Crystal record: Cd9ZnHg2S12 (Cm)

Cd9ZnHg2S12 was derived from Cd3ZnS4 (Cm; itself made from CdS by substitution) by replacing 66.7% of the Zn by Hg in an ordered pattern.

Method
Structure relaxed by r2SCAN in the program VASP. Also run on that structure: the hybrid PBE0@PBE (GPAW).

Computing times, on virtual CPUs of a shared server
Method | k-points | One run
r2SCAN (VASP) | 3×2×2 | not given
r2SCAN (GPAW) | 3×2×2 | 21 min on 8 CPUs
r2SCAN+D4 (VASP) | 3×2×2 | not given
PBE0@PBE (GPAW) | 2×1×1 | 96 s on 6 CPUs
One run is the wall time to compute the 24-atom cell from scratch, at fixed geometry with those k-points, plus any analysis of its bands, orbitals and charges, which differs between methods.

Spin-orbit coupling is left out of the properties listed below, though the crystal holds Hg. The formation energy's elemental references include the S8 molecule.

Properties
Method | Band gap (eV) | Formation energy (eV/atom) | Volume per atom (Å³) | Harmonic-mean electron mass (m_e)
r2SCAN | 1.27 | −0.707 | 25.03 | 0.137
PBE0@PBE | 2.57 | n/a | n/a | n/a

In r2SCAN the gap is direct in this ordered cell; the valence edge is mainly S p; the conduction edge is mainly S s, Cd s and Hg s.

Stability
At 0 K, the machine-learned potential PET-OMat-S finds no imaginary vibration in a supercell of 48 atoms. Its r2SCAN energy of mixing from Cd3ZnS4 and Cd3HgS4 in the Cm structure is −3 meV/atom.

Structure
Monoclinic, Cm (No. 8), with a = 15.273 Å, b = 12.431 Å, c = 7.162 Å, β = 117.9°
S 4b (0.1056, 0.1681, 0.608), 2a (0.6038, 0, 0.604), 4b (0.3515, 0.1676, 0.512), 2a (0.8598, 0, 0.550), 4b (0.1077, 0.3347, 0.106), 2a (0.0922, 0, 0.093), 4b (0.3606, 0.3460, 0.021), 2a (0.3527, 0, 0.018)
Hg 4b (0.4168, 0.1700, 0.915)
Zn 2a (0.9174, 0, 0.918)
Cd 4b (0.4167, 0.3366, 0.419), 2a (0.4164, 0, 0.416), 4b (0.1623, 0.1646, 0.328), 2a (0.6706, 0, 0.341), 4b (0.1715, 0.3352, 0.836), 2a (0.1636, 0, 0.834)